Computed properties of Sc5Pd4Au (P4/mmm)

The starting structure is a calculated one from the Alexandria database (agm003645938).

How was it computed?
Our DFT code relaxed the cell in r2SCAN, with our DFT code's soft PAW datasets, plane waves to 500 eV, Gaussian smearing of 0.1 eV. That geometry also served for the hybrid HSE06 (our DFT code). A copy was also relaxed with PBEsol (our DFT code) and the machine-learned potential PET-OMat-S.

Computing times, on virtual CPUs of a shared AMD EPYC server
Method | k-points | One run
r2SCAN (our DFT code) | 10×10×2 | 52 s on 1 CPU
r2SCAN (VASP) | 10×10×2 | not given
PBEsol (our DFT code) | 10×10×2 | 40 s on 1 CPU
r2SCAN+SOC (our DFT code) | 10×10×2 | 70 s on 2 CPUs
HSE06 (our DFT code) | 10×10×2 | 43 s on 8 CPUs
HSE12 (our DFT code) | 10×10×2 | 36 s on 8 CPUs
PET-OMat-S | n/a | under 1 s on 1 CPU
One run is the wall time to compute the 10-atom cell from scratch, at fixed geometry with those k-points, plus any analysis of its bands, orbitals and charges, which differs between methods.

HSE06 tends to make a metal's bands too wide and its moments too large, so a GGA is often nearer to measurement. The density of states is a broadened average over interpolated bands, and can be 20% or more from the value at the Fermi level itself.

Where are the atoms?
The crystal is tetragonal, P4/mmm (No. 123), with a = 3.287 Å, c = 16.840 Å. Its sites are Sc 1a (0, 0, 0), 2g (0, 0, 0.1971), 2g (0, 0, 0.3948); Pd 2h (1/2, 1/2, 0.0986), 2h (1/2, 1/2, 0.2964); Au 1d (1/2, 1/2, 1/2).

What does the calculation predict?
Property | Method and value
Formation energy (eV/atom) | r2SCAN gives −0.914, PBEsol gives −0.875, PET-OMat-S gives −0.878
Volume per atom (Å³) | r2SCAN gives 18.19, PBEsol gives 17.74, PET-OMat-S gives 18.56
Bulk modulus (GPa) | PBEsol gives 122, PET-OMat-S gives 108
Density of states at E_F (states/eV per atom) | r2SCAN gives 0.63, HSE06 gives 0.52, PBEsol gives 0.71
Shear modulus (GPa) | PBEsol gives 45, PET-OMat-S gives 33
Debye temperature from elasticity (K) | PBEsol gives 305, PET-OMat-S gives 266

It has no band gap in r2SCAN. It has none in HSE06 or HSE12 either.

What is known of its stability?
At 0 K, PBEsol finds no imaginary vibration at the zone centre.